Relaxed structures: Zr3TaC4

One point defect at a time was put into Zr3TaC4: Zr vacancy (site 1 of 2); Zr vacancy (site 2 of 2). The perfect cell has 32 atoms. Its lattice was held, and the atoms relaxed.

Zr3TaC4 (R-3m), relaxed in r2SCAN (VASP):
{"group": "R-3m", "cell": {"a": 3.281, "c": 32.265}, "sites": [["C", "6c", 0, 0, 0.124], ["C", "6c", 0, 0, 0.3717], ["Ta", "3a", 0, 0, 0], ["Zr", "3b", 0, 0, 0.5], ["Zr", "6c", 0, 0, 0.251]]}

A neutral Zr vacancy (site 1 of 2) in Zr3TaC4 (R-3m), 32-atom cell, relaxed in r2SCAN (VASP):
{"group": "R3m", "cell": {"a": 6.563, "c": 32.265}, "sites": [["C", "3a", 0, 0, 0.1246], ["C", "3a", 0, 0, 0.3714], ["C", "3a", 0, 0, 0.6276], ["C", "3a", 0, 0, 0.8766], ["C", "9b", 0.0014, 0.5007, 0.3725], ["C", "9b", 0.0073, 0.5037, 0.6309], ["C", "9b", 0.1672, 0.3343, 0.4567], ["C", "9b", 0.173, 0.346, 0.2076], ["Ta", "3a", 0, 0, 0.9996], ["Ta", "9b", 0.0076, 0.5038, 0.9983], ["Zr", "3a", 0, 0, 0.4995], ["Zr", "3a", 0, 0, 0.7489], ["Zr", "9b", 0.0007, 0.5004, 0.749], ["Zr", "9b", 0.0029, 0.5015, 0.2503], ["Zr", "9b", 0.1688, 0.3375, 0.8349]]}

A neutral Zr vacancy (site 1 of 2) in Zr3TaC4 (R-3m), 32-atom cell, relaxed in PBE (Quantum ESPRESSO):
{"group": "R3m", "cell": {"a": 6.567, "c": 32.27}, "sites": [["C", "3a", 0, 0, 0.1246], ["C", "3a", 0, 0, 0.3715], ["C", "3a", 0, 0, 0.6276], ["C", "3a", 0, 0, 0.8765], ["C", "9b", 0.0011, 0.5005, 0.3724], ["C", "9b", 0.0064, 0.5032, 0.6306], ["C", "9b", 0.1671, 0.3342, 0.4569], ["C", "9b", 0.1724, 0.3447, 0.2077], ["Ta", "3a", 0, 0, 0.9997], ["Ta", "9b", 0.007, 0.5035, 0.9984], ["Zr", "3a", 0, 0, 0.4995], ["Zr", "3a", 0, 0, 0.7488], ["Zr", "9b", 0.0007, 0.5003, 0.749], ["Zr", "9b", 0.0025, 0.5012, 0.2505], ["Zr", "9b", 0.1685, 0.3371, 0.8348]]}

A neutral Zr vacancy (site 2 of 2) in Zr3TaC4 (R-3m), 32-atom cell, relaxed in r2SCAN (VASP):
{"group": "R-3m", "cell": {"a": 6.563, "c": 32.265}, "sites": [["C", "6c", 0, 0, 0.1278], ["C", "6c", 0, 0, 0.3751], ["C", "18h", 0.0005, 0.5003, 0.129], ["C", "18h", 0.0112, 0.5056, 0.3784], ["Ta", "3b", 0, 0, 0.5], ["Ta", "9d", 0, 0.5, 0.5], ["Zr", "6c", 0, 0, 0.2492], ["Zr", "9e", 0, 0.5, 0], ["Zr", "18h", 0.0051, 0.5025, 0.7492]]}

A neutral Zr vacancy (site 2 of 2) in Zr3TaC4 (R-3m), 32-atom cell, relaxed in PBE (Quantum ESPRESSO):
{"group": "R-3m", "cell": {"a": 6.567, "c": 32.27}, "sites": [["C", "6c", 0, 0, 0.1278], ["C", "6c", 0, 0, 0.3752], ["C", "18h", 0.0004, 0.5002, 0.1289], ["C", "18h", 0.0101, 0.505, 0.3782], ["Ta", "3b", 0, 0, 0.5], ["Ta", "9d", 0, 0.5, 0.5], ["Zr", "6c", 0, 0, 0.2491], ["Zr", "9e", 0, 0.5, 0], ["Zr", "18h", 0.0044, 0.5022, 0.7495]]}
